Relaxed structures: SnGe

In SnGe, a fraction x of the Sn atoms was replaced by Si. Every composition used one cell of 8 atoms with 4 of these sites, and the atoms and the lattice relaxed.

SnGe (Pmna), relaxed in AM05 (VASP):
{"group": "Pmna", "cell": {"a": 4.308, "b": 8.734, "c": 6.13}, "sites": [["Ge", "4h", 0, 0.1048, 0.1384], ["Sn", "4h", 0, 0.3565, 0.8944]]}

Sn3SiGe4 (Pm), relaxed in r2SCAN (our DFT code):
{"group": "Pm", "cell": {"a": 5.978, "b": 4.221, "c": 8.489, "beta": 90.19}, "sites": [["Ge", "1a", 0.1288, 0, 0.1038], ["Ge", "1a", 0.859, 0, 0.8845], ["Ge", "1b", 0.3596, 0.5, 0.1046], ["Ge", "1b", 0.6282, 0.5, 0.8794], ["Si", "1b", 0.3932, 0.5, 0.6456], ["Sn", "1a", 0.1403, 0, 0.6452], ["Sn", "1a", 0.8945, 0, 0.3644], ["Sn", "1b", 0.5964, 0.5, 0.3725]]}

Sn3SiGe4 (Pm), relaxed in PBEsol (our DFT code):
{"group": "Pm", "cell": {"a": 5.97, "b": 4.204, "c": 8.476, "beta": 90.19}, "sites": [["Ge", "1a", 0.1289, 0, 0.1036], ["Ge", "1a", 0.8585, 0, 0.8845], ["Ge", "1b", 0.3597, 0.5, 0.1044], ["Ge", "1b", 0.6283, 0.5, 0.8793], ["Si", "1b", 0.3935, 0.5, 0.6455], ["Sn", "1a", 0.1401, 0, 0.6457], ["Sn", "1a", 0.8958, 0, 0.3646], ["Sn", "1b", 0.5952, 0.5, 0.3725]]}

Sn3SiGe4 (Pm), relaxed in HSE06 (our DFT code):
{"group": "Pm", "cell": {"a": 5.977, "b": 4.221, "c": 8.484, "beta": 90.18}, "sites": [["Ge", "1a", 0.1287, 0, 0.1045], ["Ge", "1a", 0.8594, 0, 0.8841], ["Ge", "1b", 0.3599, 0.5, 0.1052], ["Ge", "1b", 0.6279, 0.5, 0.879], ["Si", "1b", 0.3924, 0.5, 0.6449], ["Sn", "1a", 0.1406, 0, 0.6447], ["Sn", "1a", 0.8937, 0, 0.3649], ["Sn", "1b", 0.5973, 0.5, 0.3727]]}

SnSiGe2 (Pmn21), relaxed in r2SCAN (our DFT code):
{"group": "Pmn2_1", "cell": {"a": 4.135, "b": 8.266, "c": 5.842}, "sites": [["Ge", "2a", 0, 0.1145, 0.1427], ["Ge", "2a", 0, 0.88, 0.8814], ["Si", "2a", 0, 0.6369, 0.1065], ["Sn", "2a", 0, 0.3708, 0.8695]]}

SnSiGe2 (Pmn21), relaxed in PBEsol (our DFT code):
{"group": "Pmn2_1", "cell": {"a": 4.128, "b": 8.251, "c": 5.831}, "sites": [["Ge", "2a", 0, 0.1145, 0.1428], ["Ge", "2a", 0, 0.8798, 0.8812], ["Si", "2a", 0, 0.6366, 0.1065], ["Sn", "2a", 0, 0.3708, 0.8695]]}

SnSiGe2 (Pmn21), relaxed in AM05 (VASP):
{"group": "Pmn2_1", "cell": {"a": 4.147, "b": 8.287, "c": 5.857}, "sites": [["Ge", "2a", 0, 0.115, 0.1424], ["Ge", "2a", 0, 0.8796, 0.8815], ["Si", "2a", 0, 0.6364, 0.1068], ["Sn", "2a", 0, 0.371, 0.8693]]}

SnSiGe2 (Pmn21), relaxed in HSE06 (our DFT code):
{"group": "Pmn2_1", "cell": {"a": 4.135, "b": 8.266, "c": 5.844}, "sites": [["Ge", "2a", 0, 0.1149, 0.1423], ["Ge", "2a", 0, 0.8796, 0.8814], ["Si", "2a", 0, 0.6363, 0.107], ["Sn", "2a", 0, 0.3711, 0.8693]]}

SnSiGe2 (Pmn21), relaxed in LDA (CP2K):
{"group": "Pmn2_1", "cell": {"a": 4.071, "b": 8.136, "c": 5.749}, "sites": [["Ge", "2a", 0, 0.1145, 0.142], ["Ge", "2a", 0, 0.8799, 0.8806], ["Si", "2a", 0, 0.6362, 0.1074], ["Sn", "2a", 0, 0.3706, 0.8699]]}

SnSi3Ge4 (Pm), relaxed in r2SCAN (our DFT code):
{"group": "Pm", "cell": {"a": 5.704, "b": 4.024, "c": 8.051, "beta": 90.05}, "sites": [["Ge", "1a", 0.1208, 0, 0.121], ["Ge", "1a", 0.8686, 0, 0.8689], ["Ge", "1b", 0.3687, 0.5, 0.1142], ["Ge", "1b", 0.6185, 0.5, 0.8691], ["Si", "1a", 0.1291, 0, 0.6291], ["Si", "1a", 0.9062, 0, 0.3804], ["Si", "1b", 0.3578, 0.5, 0.6364], ["Sn", "1b", 0.6303, 0.5, 0.381]]}

SnSi3Ge4 (Pm), relaxed in PBEsol (our DFT code):
{"group": "Pm", "cell": {"a": 5.694, "b": 4.019, "c": 8.04, "beta": 90.06}, "sites": [["Ge", "1a", 0.1206, 0, 0.121], ["Ge", "1a", 0.8688, 0, 0.8685], ["Ge", "1b", 0.3689, 0.5, 0.1144], ["Ge", "1b", 0.6186, 0.5, 0.8688], ["Si", "1a", 0.1294, 0, 0.629], ["Si", "1a", 0.9062, 0, 0.3806], ["Si", "1b", 0.3572, 0.5, 0.6363], ["Sn", "1b", 0.6303, 0.5, 0.3815]]}

SnSi3Ge4 (Pm), relaxed in HSE06 (our DFT code):
{"group": "Pm", "cell": {"a": 5.706, "b": 4.026, "c": 8.054, "beta": 90.06}, "sites": [["Ge", "1a", 0.1206, 0, 0.1213], ["Ge", "1a", 0.8688, 0, 0.8686], ["Ge", "1b", 0.369, 0.5, 0.1147], ["Ge", "1b", 0.6183, 0.5, 0.8688], ["Si", "1a", 0.1294, 0, 0.6288], ["Si", "1a", 0.9055, 0, 0.3807], ["Si", "1b", 0.3577, 0.5, 0.6358], ["Sn", "1b", 0.6306, 0.5, 0.3813]]}

SiGe (Pmna), relaxed in AM05 (VASP):
{"group": "Pmna", "cell": {"a": 3.933, "b": 7.869, "c": 5.562}, "sites": [["Ge", "4h", 0, 0.1316, 0.1194], ["Si", "4h", 0, 0.3819, 0.8696]]}

SiGe (Pmna), relaxed in HSE06 (our DFT code):
{"group": "Pmna", "cell": {"a": 3.928, "b": 7.857, "c": 5.554}, "sites": [["Ge", "4h", 0, 0.1311, 0.1198], ["Si", "4h", 0, 0.3812, 0.8702]]}

SiGe (Pmna), relaxed in LDA (CP2K):
{"group": "Pmna", "cell": {"a": 3.879, "b": 7.756, "c": 5.484}, "sites": [["Ge", "4h", 0, 0.1301, 0.1207], ["Si", "4h", 0, 0.3803, 0.8708]]}
